Relaxed structures: Ru3Cu8

In Ru3Cu8, one Ru atom in 9 (next to 11 Cu and 1 Ru) was replaced by Mn, Co or Ag. All runs used one cell of 33 atoms, in which the atoms and the lattice relaxed.

Ru3Cu8 (C2/m), relaxed in r2SCAN:
{"group": "C2/m", "cell": {"a": 8.142, "b": 3.696, "c": 9.315, "beta": 106.59}, "sites": [["Cu", "4i", 0.0423, 0.5, 0.815], ["Cu", "4i", 0.1432, 0.5, 0.4534], ["Cu", "4i", 0.1883, 0, 0.2711], ["Cu", "4i", 0.2273, 0.5, 0.0884], ["Ru", "2a", 0, 0, 0], ["Ru", "4i", 0.0817, 0, 0.6293]]}

Ru3Cu8 (C2/m), relaxed in PBEsol:
{"group": "C2/m", "cell": {"a": 8.106, "b": 3.673, "c": 9.292, "beta": 106.55}, "sites": [["Cu", "4i", 0.0427, 0.5, 0.8152], ["Cu", "4i", 0.1426, 0.5, 0.4536], ["Cu", "4i", 0.1875, 0, 0.2712], ["Cu", "4i", 0.2274, 0.5, 0.0887], ["Ru", "2a", 0, 0, 0], ["Ru", "4i", 0.0825, 0, 0.6299]]}

Mn substituting for Ru (next to 11 Cu and 1 Ru) in Ru3Cu8 (C2/m), 1 in 9, spin-polarized, relaxed in r2SCAN:
33
Lattice="4.047 -5.5445 -0.2311 -4.047 -5.5445 0.2311 2.1615 0 -9.1429" pbc="T T T"
Cu 3.808 -5.545 -8.447
Cu -0.24 -7.396 -8.202
Cu -0.24 -3.693 -8.202
Cu 1.411 -9.234 -7.445
Cu 1.405 -5.545 -7.428
Cu 1.411 -1.855 -7.445
Cu 3.074 -7.401 -6.742
Cu 3.074 -3.688 -6.742
Cu -0.971 -5.545 -6.499
Ru 4.712 -5.545 -6.007
Ru 0.682 -7.396 -5.718
Ru 0.682 -3.693 -5.718
Cu 2.315 -9.262 -5.057
Cu 2.346 -5.545 -5.061
Cu 2.315 -1.827 -5.057
Cu -0.158 -9.256 -4.087
Cu -0.178 -5.545 -4.089
Cu -0.158 -1.833 -4.087
Ru 1.482 -7.391 -3.415
Ru 1.482 -3.698 -3.415
Mn -2.562 -5.545 -3.143
Cu 3.139 -5.545 -2.628
Cu -0.911 -7.42 -2.402
Cu -0.911 -3.669 -2.402
Cu 0.762 -9.23 -1.696
Cu 0.739 -5.545 -1.725
Cu 0.762 -1.859 -1.696
Cu 2.404 -7.387 -0.938
Cu 2.404 -3.702 -0.938
Cu -1.654 -5.545 -0.715
Ru -0.006 -7.378 0.001
Ru -0.006 -3.711 0.001
Ru -4.039 -5.545 0.231

Mn substituting for Ru (next to 11 Cu and 1 Ru) in Ru3Cu8 (C2/m), 1 in 9, spin-polarized, relaxed in PBEsol:
33
Lattice="4.0333 -5.5186 -0.2252 -4.0333 -5.5186 0.2252 2.147 0 -9.0349" pbc="T T T"
Cu 3.795 -5.519 -8.332
Cu -0.247 -7.36 -8.113
Cu -0.247 -3.677 -8.113
Cu 1.407 -9.19 -7.349
Cu 1.391 -5.519 -7.348
Cu 1.407 -1.847 -7.349
Cu 3.068 -7.361 -6.663
Cu 3.068 -3.676 -6.663
Cu -0.966 -5.519 -6.43
Ru 4.71 -5.519 -5.887
Ru 0.677 -7.362 -5.645
Ru 0.677 -3.675 -5.645
Cu 2.31 -9.21 -4.993
Cu 2.33 -5.519 -5.007
Cu 2.31 -1.827 -4.993
Cu -0.162 -9.21 -4.032
Cu -0.192 -5.519 -4.033
Cu -0.162 -1.827 -4.032
Ru 1.468 -7.355 -3.38
Ru 1.468 -3.682 -3.38
Mn -2.57 -5.519 -3.14
Cu 3.125 -5.519 -2.599
Cu -0.926 -7.369 -2.373
Cu -0.926 -3.668 -2.373
Cu 0.752 -9.193 -1.688
Cu 0.741 -5.519 -1.696
Cu 0.752 -1.844 -1.688
Cu 2.398 -7.355 -0.925
Cu 2.398 -3.682 -0.925
Cu -1.653 -5.519 -0.723
Ru -0.003 -7.343 -0.001
Ru -0.003 -3.694 -0.001
Ru -4.026 -5.519 0.221

Co substituting for Ru (next to 11 Cu and 1 Ru) in Ru3Cu8 (C2/m), 1 in 9, spin-polarized, relaxed in r2SCAN:
33
Lattice="4.031 -5.5863 -0.2296 -4.031 -5.5863 0.2296 2.1528 0 -9.0879" pbc="T T T"
Cu 3.793 -5.586 -8.375
Cu -0.234 -7.446 -8.162
Cu -0.234 -3.726 -8.162
Cu 1.397 -9.308 -7.39
Cu 1.388 -5.586 -7.406
Cu 1.397 -1.865 -7.39
Cu 3.036 -7.456 -6.689
Cu 3.036 -3.717 -6.689
Cu -0.993 -5.586 -6.455
Ru 4.673 -5.586 -5.922
Ru 0.635 -7.448 -5.69
Ru 0.635 -3.724 -5.69
Cu 2.266 -9.333 -4.991
Cu 2.291 -5.586 -5.035
Cu 2.266 -1.84 -4.991
Cu -0.141 -9.327 -4.051
Cu -0.141 -1.845 -4.051
Cu -0.208 -5.586 -4.037
Ru 1.493 -7.432 -3.391
Ru 1.493 -3.74 -3.391
Co -2.533 -5.586 -3.129
Cu 3.17 -5.586 -2.641
Cu -0.896 -7.465 -2.4
Cu -0.896 -3.707 -2.4
Cu 0.786 -9.327 -1.714
Cu 0.772 -5.586 -1.698
Cu 0.786 -1.846 -1.714
Cu 2.419 -7.442 -0.944
Cu 2.419 -3.73 -0.944
Cu -1.624 -5.586 -0.75
Ru 0.013 -7.451 -0.013
Ru 0.013 -3.722 -0.013
Ru -4.015 -5.586 0.226

Co substituting for Ru (next to 11 Cu and 1 Ru) in Ru3Cu8 (C2/m), 1 in 9, spin-polarized, relaxed in PBEsol:
33
Lattice="4.0251 -5.5167 -0.221 -4.0251 -5.5167 0.221 2.135 0 -9.0056" pbc="T T T"
Ru -1.885 -5.517 -8.784
Cu 3.782 -5.517 -8.288
Cu -0.249 -7.355 -8.094
Cu -0.249 -3.678 -8.094
Cu 1.397 -9.184 -7.319
Cu 1.384 -5.517 -7.338
Cu 1.397 -1.849 -7.319
Cu 3.056 -7.359 -6.636
Cu 3.056 -3.675 -6.636
Cu -0.97 -5.517 -6.414
Ru 4.706 -5.517 -5.847
Ru 0.66 -7.35 -5.623
Ru 0.66 -3.683 -5.623
Cu 2.288 -9.206 -4.956
Cu 2.317 -5.517 -4.995
Cu 2.288 -1.828 -4.956
Cu -0.15 -9.216 -4.012
Cu -0.23 -5.517 -4.001
Cu -0.15 -1.817 -4.012
Ru 1.46 -7.335 -3.369
Ru 1.46 -3.698 -3.369
Co -2.572 -5.517 -3.143
Cu 3.141 -5.517 -2.601
Cu -0.94 -7.355 -2.373
Cu -0.94 -3.679 -2.373
Cu 0.755 -9.202 -1.697
Cu 0.751 -5.517 -1.682
Cu 0.755 -1.831 -1.697
Cu 2.4 -7.353 -0.924
Cu 2.4 -3.681 -0.924
Cu -1.652 -5.517 -0.746
Ru 0.004 -7.349 -0.012
Ru 0.004 -3.685 -0.012

Ag substituting for Ru (next to 11 Cu and 1 Ru) in Ru3Cu8 (C2/m), 1 in 9, relaxed in r2SCAN:
33
Lattice="4.0598 -5.5535 -0.2218 -4.0598 -5.5535 0.2218 2.1488 0 -9.1195" pbc="T T T"
Ru 6.204 -5.553 -9.337
Cu 3.783 -5.553 -8.434
Cu -0.263 -7.406 -8.178
Cu -0.263 -3.701 -8.178
Cu 1.4 -9.237 -7.441
Cu 1.399 -5.553 -7.392
Cu 1.4 -1.87 -7.441
Cu 3.068 -7.422 -6.733
Cu 3.068 -3.685 -6.733
Cu -0.97 -5.553 -6.493
Ru 4.697 -5.553 -6.073
Ru 0.68 -7.421 -5.688
Ru 0.68 -3.686 -5.688
Cu 2.314 -9.298 -5.069
Cu 2.35 -5.553 -5.057
Cu 2.314 -1.809 -5.069
Cu -0.174 -9.282 -4.098
Cu -0.151 -5.553 -4.093
Cu -0.174 -1.825 -4.098
Ru 1.479 -7.41 -3.43
Ru 1.479 -3.697 -3.43
Ag -2.551 -5.553 -3.053
Cu 3.096 -5.553 -2.597
Cu -0.896 -7.475 -2.39
Cu -0.896 -3.632 -2.39
Cu 0.757 -9.22 -1.659
Cu 0.723 -5.553 -1.726
Cu 0.757 -1.887 -1.659
Cu 2.403 -7.396 -0.932
Cu 2.403 -3.711 -0.932
Cu -1.652 -5.553 -0.641
Ru -0.012 -7.391 0.001
Ru -0.012 -3.716 0.001

Ag substituting for Ru (next to 11 Cu and 1 Ru) in Ru3Cu8 (C2/m), 1 in 9, relaxed in PBEsol:
33
Lattice="4.0419 -5.5235 -0.22 -4.0419 -5.5235 0.22 2.1372 0 -9.0871" pbc="T T T"
Ru 6.175 -5.523 -9.301
Cu 3.767 -5.523 -8.401
Cu -0.263 -7.366 -8.149
Cu -0.263 -3.681 -8.149
Cu 1.39 -9.189 -7.415
Cu 1.391 -5.523 -7.37
Cu 1.39 -1.858 -7.415
Cu 3.05 -7.381 -6.707
Cu 3.05 -3.666 -6.707
Cu -0.972 -5.523 -6.469
Ru 4.674 -5.523 -6.044
Ru 0.672 -7.38 -5.675
Ru 0.672 -3.667 -5.675
Cu 2.3 -9.242 -5.048
Cu 2.333 -5.523 -5.036
Cu 2.3 -1.805 -5.048
Cu -0.172 -9.228 -4.083
Cu -0.15 -5.523 -4.079
Cu -0.172 -1.819 -4.083
Ru 1.475 -7.369 -3.412
Ru 1.475 -3.678 -3.412
Ag -2.54 -5.523 -3.05
Cu 3.088 -5.523 -2.589
Cu -0.892 -7.43 -2.383
Cu -0.892 -3.617 -2.383
Cu 0.754 -9.174 -1.655
Cu 0.721 -5.523 -1.717
Cu 0.754 -1.873 -1.655
Cu 2.393 -7.356 -0.93
Cu 2.393 -3.691 -0.93
Cu -1.645 -5.523 -0.647
Ru -0.01 -7.352 0.001
Ru -0.01 -3.695 0.001
